Tetragonal MgNiN from first principles

The starting structure is a calculated one from the Alexandria database (agm001041901).

Structure relaxed by PBEsol in the program VASP. Relaxed separately: the machine-learned potential MACE-MPA-0.

Computing times, on virtual CPUs of a shared AMD EPYC server
Method | k-points | One run
PBEsol (VASP) | 12×12×11 | not given
r2SCAN (VASP) | 12×12×11 | not given
RPA@r2SCAN (VASP) | n/a | not given
MACE-MPA-0 | n/a | under 1 s on 1 CPU
PBEsol+DMFT (w2dynamics) | 22×22×18 | 9.1 min on 8 CPUs
One run is the wall time to compute the 3-atom cell from scratch, at fixed geometry with those k-points, plus any analysis of its bands, orbitals and charges, which differs between methods. The RPA's time for a cell covers about twenty starts of its program, on the primitive cell and several k-meshes, which count as one run. DMFT's k-points and times are for primitive cells, which can have fewer atoms, and one run covers its bands and all the iterations of its loop.

The properties listed below are for a state with no moment on Ni. The Fermi velocity is from interpolated bands, which at times puts it 10 to 20% too low. The density of states is a broadened average over interpolated bands, and can be 20% or more from the value at the Fermi level itself. A review of the runs doubts the density of states, as the average over energy may be far from the value at the Fermi level itself, and can even change the other way.

The crystal is tetragonal (P4/mmm). Its primitive cell in POSCAR format:
MgNiN
1.0
3.1043 0 0
0 3.1043 0
0 0 3.5394
N Mg Ni
1 1 1
Direct
0.5 0.5 0
0 0 0
0.5 0.5 0.5

At 0 K, PBEsol finds no imaginary vibration at the zone centre. The RPA's numerical error is about 5 meV per atom in a crystal with a clear gap and 15 in one without, or at times three times that, so it doesn't resolve smaller differences. Its formation energies count from magnetic elements whose own energies can be 0.1 to 0.2 eV per atom off. In RPA@r2SCAN (VASP), at the PBEsol geometry and so with some strain energy, this crystal's formation energy from the elements is −0.363 eV/atom.

Property | PBEsol | MACE-MPA-0
Formation energy (eV/atom) | −0.457 | −0.390
Volume per atom (Å³) | 11.37 | 11.72
Bulk modulus (GPa) | 141 | 120
Density of states at E_F (states/eV per atom) | 0.65 | n/a
Shear modulus (GPa) | 74 | 57
Debye temperature from elasticity (K) | 585 | 515
Highest phonon at Γ (cm⁻¹) | 879 | 814
Mean Fermi velocity (10⁵ m/s) | 3.3 | n/a

It has no band gap in PBEsol, and the states at the Fermi level are mainly Ni d. Local-orbital vdW-DF2 in the program SIESTA disagrees on the formation energy, giving −0.587 eV/atom. The hybrid HSE06 in the program VASP has no result, as it failed a test of convergence. Dynamical mean-field theory (PBEsol+DMFT in w2dynamics; U = 8.9 eV and J = 0.93 eV on Ni d; a static U of 6 eV on N p) describes the paramagnet at 600 K. Such results depend on U and J, and some true Mott insulators stay metals. The paramagnet is a Fermi liquid. It has a mass enhancement of 1.7 and no large unscreened d moment.